Relaxed structures: SrCaTi2O6

In SrCaTi2O6, every Ca atom was replaced by Sn, Ba or Pb. Each began in the structure of SrCaTi2O6, and the atoms and the lattice relaxed within its symmetry.

SrPbTi2O6 (P4/mmm), held on the lattice of SrCaTi2O6, relaxed in PBEsol:
{"group": "P4/mmm", "cell": {"a": 3.867, "c": 7.73}, "sites": [["O", "1c", 0.5, 0.5, 0], ["O", "1d", 0.5, 0.5, 0.5], ["O", "4i", 0, 0.5, 0.2445], ["Pb", "1b", 0, 0, 0.5], ["Sr", "1a", 0, 0, 0], ["Ti", "2h", 0.5, 0.5, 0.2483]]}
